Crystal record: TiVW2O10 (Pmm2)

TiVW2O10 was built from TiWO5 (Pmm2; itself made from Ta2O5 by substitution) by replacing 50% of the Ti by V in an ordered pattern.

How was it computed?
Quantum ESPRESSO relaxed the cell in PBE, with GBRV 1.5 ultrasoft PBE pseudopotentials, cutoffs of 50 Ry for the orbitals and 400 Ry for the density, and Gaussian smearing of 0.1 eV. That geometry also served for r2SCAN (VASP). A copy was also relaxed with the machine-learned potential SevenNet-l3i5.

Computing times, on virtual CPUs of a shared server
Method | k-points | One run
PBE (Quantum ESPRESSO) | 8×4×5 | 4.6 min on 16 CPUs
r2SCAN (VASP) | 8×4×5 | not given
SevenNet-l3i5 | n/a | 1.1 s on 1 CPU
One run is the wall time to compute the 14-atom cell from scratch, at fixed geometry with those k-points, plus any analysis of its bands, orbitals and charges, which differs between methods.

A machine-learned potential finds that this structure, once disturbed, distorts and gains at least 21 meV per atom. The density of states is a broadened average over interpolated bands, and can be 20% or more from the value at the Fermi level itself. The orbitals' densities at the program's own Fermi level add up to more than the PBE density of states. Two such values in three are over 10% too low, and some by half. PBE often misses the gap of magnetic compounds like this one. The spins were started parallel, and another order may lie lower.

What does the calculation predict?
Method | Formation energy (eV/atom) | Spin moment per atom (μB) | Volume per atom (Å³) | Density of states within 0.4 eV of E_F (states/eV per atom)
PBE | −2.250 | 0.05 | 12.28 | 0.21
SevenNet-l3i5 | n/a | n/a | 12.29 | n/a
r2SCAN | n/a | 0.05 | n/a | 0.16

It has no band gap in PBE, and the states at the Fermi level are mainly V d and W d.

What is known of its stability?
At 0 K, SevenNet-l3i5 finds it unstable, with imaginary vibration at the zone centre (down to 333i cm⁻¹).

Where are the atoms?
The crystal is orthorhombic (Pmm2). Its primitive cell in fractional coordinates:
a, b, c = 3.723, 7.359, 6.277 Å; α, β, γ = 90°, 90°, 90°
O 0.5 0.747 0.0216
O 0.5 0.253 0.0216
O 0.5 0.5 0.5503
O 0.5 0 0.4451
O 0 0.6955 0.3201
O 0 0.5 0.9309
O 0 0.1717 0.7161
O 0 0.3045 0.3201
O 0 0 0.1172
O 0 0.8283 0.7161
V 0 0.5 0.4791
Ti 0 0 0.4585
W 0 0.7537 0.9887
W 0 0.2463 0.9887